Relaxed structures: Bi2ScAlO6

In Bi2ScAlO6, every Sc atom was replaced by B, Fe, Y or Tl. Each began in the structure of Bi2ScAlO6, and the atoms and the lattice relaxed within its symmetry.

Bi2YAlO6 (P4/mmm), held on the lattice of Bi2ScAlO6, relaxed in PBE (VASP):
{"group": "P4/mmm", "cell": {"a": 3.968, "c": 7.783}, "sites": [["Al", "1a", 0, 0, 0], ["Bi", "2h", 0.5, 0.5, 0.2339], ["O", "2e", 0, 0.5, 0.5], ["O", "2f", 0, 0.5, 0], ["O", "2g", 0, 0, 0.2246], ["Y", "1b", 0, 0, 0.5]]}
